Relaxed structures: In2Ga2P3Bi

Films of In2Ga2P3Bi with (010) faces were cut to different thicknesses. Each has the bulk's composition, and bare surfaces. Indices refer to the conventional cell of the ordered crystal (Cm). The in-plane lattice was held at the bulk's, and all atoms relaxed.

The (010) surface of In2Ga2P3Bi (Cm), 4.1 Å film, relaxed in PBEsol:
16
Lattice="7.2309 0.0001 0 -2.4023 13.6471 0 0 0 15.045" pbc="T T F"
Bi 3.334 2.355 5.886
P -1.296 9.335 6.346
P 3.37 12.692 6.293
P 1.079 5.786 6.529
Ga 1.403 13.611 7.127
Ga 1.315 3.581 7.247
In 3.854 10.419 7.274
In -0.969 7.045 7.35
In 0.232 0.221 7.695
In 5.055 3.595 7.771
Ga 0.114 10.405 7.799
Ga 2.604 6.787 7.918
P -0.122 12.61 8.516
P -0.094 2.511 8.699
P 4.571 5.869 8.752
Bi 2.133 9.179 9.159

The (010) surface of In2Ga2P3Bi (Cm), 6.1 Å film, relaxed in PBEsol:
24
Lattice="7.2309 0.0001 0 -2.4023 13.6471 0 0 0 17.0901" pbc="T T F"
Bi 3.526 2.465 5.954
P 3.564 12.934 6.314
P 1.206 5.832 6.418
P -1.009 9.509 6.358
In 3.927 10.478 6.737
Ga 1.246 3.558 6.92
In -1.002 7.025 6.9
Ga 1.414 13.596 6.944
P -0.115 2.547 8.545
In 4.641 3.325 8.545
P 4.555 5.913 8.545
Ga 2.164 6.365 8.545
Bi 2.177 9.112 8.545
Ga -0.314 10.194 8.545
P -0.072 12.617 8.545
In 4.718 13.604 8.545
Ga 1.414 13.596 10.146
Ga 1.246 3.558 10.17
In -1.002 7.025 10.19
In 3.927 10.478 10.354
P 1.206 5.832 10.672
P -1.009 9.509 10.732
P 3.564 12.934 10.776
Bi 3.526 2.465 11.136

The (010) surface of In2Ga2P3Bi (Cm), 8.2 Å film, relaxed in PBEsol:
32
Lattice="7.2309 0.0001 0 -2.4023 13.6471 0 0 0 19.1351" pbc="T T F"
Bi 3.462 2.409 5.836
P -1.013 9.539 6.317
P 3.547 12.952 6.367
P 1.227 5.824 6.488
In 3.951 10.501 6.836
In -0.918 7.108 7.032
Ga 1.338 3.567 7.071
Ga 1.423 13.645 7.063
In 4.82 3.402 8.21
Ga -0.255 10.268 8.426
P 4.642 5.939 8.527
Ga 2.299 6.46 8.489
In 4.756 13.637 8.51
Bi 2.215 9.176 8.611
P -0.052 12.64 8.614
P -0.033 2.581 8.682
Bi 3.416 2.352 10.524
P 1.15 5.816 10.521
P -1.234 9.405 10.453
In 5.957 6.813 10.625
P 3.441 12.763 10.608
Ga 1.098 13.283 10.647
Ga 0.946 3.444 10.709
In 3.619 10.225 10.925
In 0.283 0.285 12.103
Ga 2.624 6.822 12.072
Ga 0.137 10.391 12.064
In 5.153 3.678 12.299
P 0.026 12.647 12.648
P 0.188 2.715 12.818
P 4.748 6.129 12.768
Bi 2.261 9.232 13.299

The (010) surface of In2Ga2P3Bi (Cm), 10.2 Å film, relaxed in PBEsol:
40
Lattice="7.2309 0.0001 0 -2.4023 13.6471 0 0 0 21.1802" pbc="T T F"
Bi 3.485 2.405 5.835
P -0.94 9.583 6.414
P 3.56 12.994 6.36
P 1.264 5.852 6.528
In 4.007 10.553 6.759
Ga 1.361 3.585 7.034
In -0.884 7.137 7.054
Ga 1.433 13.644 7.072
In 4.808 3.403 8.231
Bi 2.221 9.152 8.401
In 7.17 0.019 8.524
P 4.647 5.947 8.517
P -0.032 2.59 8.61
Ga 2.301 6.446 8.569
Ga -0.222 10.269 8.565
P -0.048 12.651 8.639
Bi 3.472 2.443 10.59
Ga 0.951 3.445 10.59
P 1.162 5.813 10.59
In 5.948 6.786 10.59
P -1.162 9.413 10.59
In 3.68 10.275 10.59
P 3.488 12.818 10.59
Ga 1.143 13.373 10.59
P -0.048 12.651 12.541
P -0.032 2.59 12.57
Ga 2.301 6.446 12.611
Ga -0.222 10.269 12.616
In 7.17 0.019 12.656
P 4.647 5.947 12.663
Bi 2.221 9.152 12.779
In 4.808 3.403 12.95
Ga 1.361 3.585 14.147
In -0.884 7.137 14.126
Ga 1.433 13.644 14.108
In 4.007 10.553 14.422
P 1.264 5.852 14.652
P -0.94 9.583 14.766
P 3.56 12.994 14.82
Bi 3.485 2.405 15.345
